GdHgPb (P63/mmc)

GdHgPb was built from GdAgPb (P63/mmc; itself made from GdCuPb by substitution) by replacing Ag by Hg.

Method
We optimised the atoms and lattice with plane-wave PBE in VASP, keeping the symmetry. For comparison we relaxed it with the machine-learned potential PET-OMat-S.

Computing times, on virtual CPUs of a shared server
Method | k-points | One run
PBE (VASP) | 9×9×5 | 5.5 min on 12 CPUs
PET-OMat-S | n/a | under 1 s on 1 CPU
One run is the wall time to compute the 6-atom cell from scratch, at fixed geometry with those k-points, plus any analysis of its bands, orbitals and charges, which differs between methods.

A machine-learned potential finds that this structure, once disturbed, distorts and gains at least 49 meV per atom. The density of states is a broadened average over interpolated bands, and can be 20% or more from the value at the Fermi level itself. The orbitals' densities at the program's own Fermi level add up to more than the PBE density of states. Two such values in three are over 10% too low, and some by half. PBE: Without U the 4f levels lie too near the Fermi level. The spins were started parallel, and another order may lie lower.

Structure
The crystal is hexagonal (P63/mmc). Its primitive cell in extended XYZ format, in Å:
6
Lattice="5.2072 0 0 -2.6036 4.5095 0 0 0 7.0308" pbc="T T T"
Hg 0 3.006 1.758
Hg 2.604 1.503 5.273
Gd 0 0 3.515
Gd 0 0 0
Pb 0 3.006 5.273
Pb 2.604 1.503 1.758

Stability
At 0 K, PET-OMat-S finds it unstable, with imaginary vibration at the zone centre (down to 40i cm⁻¹).

Properties
Property | PBE | PET-OMat-S
Formation energy (eV/atom) | −0.339 | −0.336
Spin moment per atom (μB) | 2.39 | n/a
Volume per atom (Å³) | 27.52 | 27.45
Bulk modulus (GPa) | n/a | 48
Density of states at E_F (states/eV per atom) | 0.92 | n/a

It has no band gap in PBE, and the states at the Fermi level are mainly Gd f.